Relaxed structures: GeSb2Se2Te2

In GeSb2Se2Te2, one Se atom in 8 (6-fold site) was replaced by P, S or Cl. All runs used one cell of 28 atoms, in which the atoms and the lattice relaxed.

GeSb2Se2Te2 (R3m), relaxed in rev-vdW-DF2 (VASP):
{"group": "R3m", "cell": {"a": 4.152, "c": 40.051}, "sites": [["Ge", "3a", 0, 0, 0.4333], ["Sb", "3a", 0, 0, 0.5743], ["Sb", "3a", 0, 0, 0.9992], ["Se", "3a", 0, 0, 0.1306], ["Se", "3a", 0, 0, 0.288], ["Te", "3a", 0, 0, 0.7111], ["Te", "3a", 0, 0, 0.8635]]}

GeSb2Se2Te2 (R3m), relaxed in r2SCAN+rVV10 (VASP):
{"group": "R3m", "cell": {"a": 4.121, "c": 40.716}, "sites": [["Ge", "3a", 0, 0, 0.568], ["Sb", "3a", 0, 0, 0.0007], ["Sb", "3a", 0, 0, 0.424], ["Se", "3a", 0, 0, 0.7115], ["Se", "3a", 0, 0, 0.872], ["Te", "3a", 0, 0, 0.1339], ["Te", "3a", 0, 0, 0.29]]}

GeSb2Se2Te2 (R3m), relaxed in LDA (CP2K):
{"group": "R3m", "cell": {"a": 4.1, "c": 38.973}, "sites": [["Ge", "3a", 0, 0, 0.4333], ["Sb", "3a", 0, 0, 0.5737], ["Sb", "3a", 0, 0, 0.9996], ["Se", "3a", 0, 0, 0.1309], ["Se", "3a", 0, 0, 0.288], ["Te", "3a", 0, 0, 0.7123], ["Te", "3a", 0, 0, 0.8622]]}

P substituting for Se (6-fold site) in GeSb2Se2Te2 (R3m), 1 in 8, relaxed in rev-vdW-DF2 (VASP):
{"group": "R3m", "cell": {"a": 8.24, "c": 39.797}, "sites": [["Ge", "3a", 0, 0, 0.5657], ["Ge", "9b", 0.1693, 0.3386, 0.9011], ["P", "3a", 0, 0, 0.7109], ["Sb", "3a", 0, 0, 0.4273], ["Sb", "3a", 0, 0, 0.9991], ["Sb", "9b", 0.0083, 0.5042, 0.4243], ["Sb", "9b", 0.1721, 0.3443, 0.3364], ["Se", "3a", 0, 0, 0.87], ["Se", "9b", 0.0001, 0.5001, 0.7121], ["Se", "9b", 0.0009, 0.5005, 0.8682], ["Te", "3a", 0, 0, 0.135], ["Te", "3a", 0, 0, 0.2891], ["Te", "9b", 0.0037, 0.5018, 0.2882], ["Te", "9b", 0.1687, 0.3374, 0.4706]]}

P substituting for Se (6-fold site) in GeSb2Se2Te2 (R3m), 1 in 8, relaxed in r2SCAN+rVV10 (VASP):
{"group": "R3m", "cell": {"a": 8.183, "c": 40.234}, "sites": [["Ge", "3a", 0, 0, 0.5668], ["Ge", "9b", 0.1691, 0.3381, 0.9021], ["P", "3a", 0, 0, 0.7105], ["Sb", "3a", 0, 0, 0.426], ["Sb", "3a", 0, 0, 0.9987], ["Sb", "9b", 0.008, 0.504, 0.4229], ["Sb", "9b", 0.1718, 0.3435, 0.3364], ["Se", "3a", 0, 0, 0.8722], ["Se", "9b", 0.0006, 0.5003, 0.8704], ["Se", "9b", 0.1669, 0.3337, 0.045], ["Te", "3a", 0, 0, 0.1329], ["Te", "3a", 0, 0, 0.2901], ["Te", "9b", 0.0038, 0.5019, 0.2892], ["Te", "9b", 0.1688, 0.3377, 0.4683]]}

P substituting for Se (6-fold site) in GeSb2Se2Te2 (R3m), 1 in 8, relaxed in LDA (CP2K):
{"group": "R3m", "cell": {"a": 8.132, "c": 38.824}, "sites": [["Ge", "3a", 0, 0, 0.5656], ["Ge", "9b", 0.1693, 0.3386, 0.9012], ["P", "3a", 0, 0, 0.7109], ["Sb", "3a", 0, 0, 0.4276], ["Sb", "3a", 0, 0, 0.999], ["Sb", "9b", 0.0078, 0.5039, 0.4249], ["Sb", "9b", 0.1721, 0.3442, 0.336], ["Se", "3a", 0, 0, 0.8697], ["Se", "9b", 0.0002, 0.5001, 0.7121], ["Se", "9b", 0.0009, 0.5004, 0.868], ["Te", "3a", 0, 0, 0.1362], ["Te", "3a", 0, 0, 0.2878], ["Te", "9b", 0.0033, 0.5016, 0.2872], ["Te", "9b", 0.1685, 0.337, 0.4717]]}

S substituting for Se (6-fold site) in GeSb2Se2Te2 (R3m), 1 in 8, relaxed in rev-vdW-DF2 (VASP):
{"group": "R3m", "cell": {"a": 8.286, "c": 39.986}, "sites": [["Ge", "3a", 0, 0, 0.4335], ["Ge", "9b", 0.0007, 0.5004, 0.433], ["S", "3a", 0, 0, 0.2887], ["Sb", "3a", 0, 0, 0.5739], ["Sb", "3a", 0, 0, 0.9994], ["Sb", "9b", 0.0049, 0.5025, 0.9982], ["Sb", "9b", 0.1689, 0.3378, 0.9087], ["Se", "3a", 0, 0, 0.1304], ["Se", "9b", 0.1667, 0.3334, 0.6213], ["Se", "9b", 0.1671, 0.3341, 0.464], ["Te", "3a", 0, 0, 0.7092], ["Te", "3a", 0, 0, 0.8656], ["Te", "9b", 0.0015, 0.5008, 0.8636], ["Te", "9b", 0.1672, 0.3344, 0.0443]]}

S substituting for Se (6-fold site) in GeSb2Se2Te2 (R3m), 1 in 8, relaxed in r2SCAN+rVV10 (VASP):
{"group": "R3m", "cell": {"a": 8.224, "c": 40.656}, "sites": [["Ge", "3a", 0, 0, 0.5679], ["Ge", "9b", 0.1668, 0.3336, 0.9015], ["S", "3a", 0, 0, 0.711], ["Sb", "3a", 0, 0, 0.0003], ["Sb", "3a", 0, 0, 0.4245], ["Sb", "9b", 0.0043, 0.5021, 0.4229], ["Sb", "9b", 0.1689, 0.3378, 0.335], ["Se", "3a", 0, 0, 0.8721], ["Se", "9b", 0.0006, 0.5003, 0.8719], ["Se", "9b", 0.1667, 0.3334, 0.0449], ["Te", "3a", 0, 0, 0.1318], ["Te", "3a", 0, 0, 0.2919], ["Te", "9b", 0.0011, 0.5005, 0.2901], ["Te", "9b", 0.1674, 0.3349, 0.4671]]}

S substituting for Se (6-fold site) in GeSb2Se2Te2 (R3m), 1 in 8, relaxed in LDA (CP2K):
{"group": "R3m", "cell": {"a": 8.18, "c": 38.906}, "sites": [["Ge", "3a", 0, 0, 0.5666], ["Ge", "9b", 0.167, 0.334, 0.9002], ["S", "3a", 0, 0, 0.7115], ["Sb", "3a", 0, 0, 0.0003], ["Sb", "3a", 0, 0, 0.4266], ["Sb", "9b", 0.0041, 0.5021, 0.4252], ["Sb", "9b", 0.169, 0.3379, 0.3347], ["Se", "3a", 0, 0, 0.8693], ["Se", "9b", 0.0001, 0.5001, 0.7122], ["Se", "9b", 0.0008, 0.5004, 0.869], ["Te", "3a", 0, 0, 0.1358], ["Te", "3a", 0, 0, 0.2894], ["Te", "9b", 0.0008, 0.5004, 0.2878], ["Te", "9b", 0.1673, 0.3347, 0.471]]}

Cl substituting for Se (6-fold site) in GeSb2Se2Te2 (R3m), 1 in 8, relaxed in rev-vdW-DF2 (VASP):
{"group": "R3m", "cell": {"a": 8.332, "c": 39.99}, "sites": [["Cl", "3a", 0, 0, 0.7135], ["Ge", "3a", 0, 0, 0.567], ["Ge", "9b", 0.0035, 0.5017, 0.5662], ["Sb", "3a", 0, 0, 0.0018], ["Sb", "3a", 0, 0, 0.4251], ["Sb", "9b", 0.0032, 0.5016, 0.9993], ["Sb", "9b", 0.1689, 0.3379, 0.7605], ["Se", "3a", 0, 0, 0.8684], ["Se", "9b", 0.0012, 0.5006, 0.8696], ["Se", "9b", 0.1668, 0.3336, 0.045], ["Te", "3a", 0, 0, 0.1373], ["Te", "3a", 0, 0, 0.2891], ["Te", "9b", 0.0032, 0.5016, 0.1369], ["Te", "9b", 0.168, 0.336, 0.6217]]}

Cl substituting for Se (6-fold site) in GeSb2Se2Te2 (R3m), 1 in 8, relaxed in r2SCAN+rVV10 (VASP):
{"group": "R3m", "cell": {"a": 8.259, "c": 40.795}, "sites": [["Cl", "3a", 0, 0, 0.2853], ["Ge", "3a", 0, 0, 0.432], ["Ge", "9b", 0.1678, 0.3357, 0.7659], ["Sb", "3a", 0, 0, 0.577], ["Sb", "3a", 0, 0, 0.9982], ["Sb", "9b", 0.0049, 0.5024, 0.5743], ["Sb", "9b", 0.167, 0.3341, 0.3344], ["Se", "3a", 0, 0, 0.1286], ["Se", "9b", 0.1667, 0.3334, 0.6223], ["Se", "9b", 0.1671, 0.3342, 0.4611], ["Te", "3a", 0, 0, 0.7096], ["Te", "3a", 0, 0, 0.8653], ["Te", "9b", 0.0027, 0.5014, 0.7107], ["Te", "9b", 0.1684, 0.3369, 0.1992]]}

Cl substituting for Se (6-fold site) in GeSb2Se2Te2 (R3m), 1 in 8, relaxed in LDA (CP2K):
{"group": "R3m", "cell": {"a": 8.22, "c": 38.942}, "sites": [["Cl", "3a", 0, 0, 0.7134], ["Ge", "3a", 0, 0, 0.567], ["Ge", "9b", 0.0039, 0.5019, 0.5661], ["Sb", "3a", 0, 0, 0.0015], ["Sb", "3a", 0, 0, 0.4257], ["Sb", "9b", 0.0037, 0.5018, 0.999], ["Sb", "9b", 0.1687, 0.3375, 0.761], ["Se", "3a", 0, 0, 0.8681], ["Se", "9b", 0.0012, 0.5006, 0.8693], ["Se", "9b", 0.1668, 0.3337, 0.0452], ["Te", "3a", 0, 0, 0.1386], ["Te", "3a", 0, 0, 0.2878], ["Te", "9b", 0.0031, 0.5016, 0.1382], ["Te", "9b", 0.168, 0.3361, 0.6205]]}
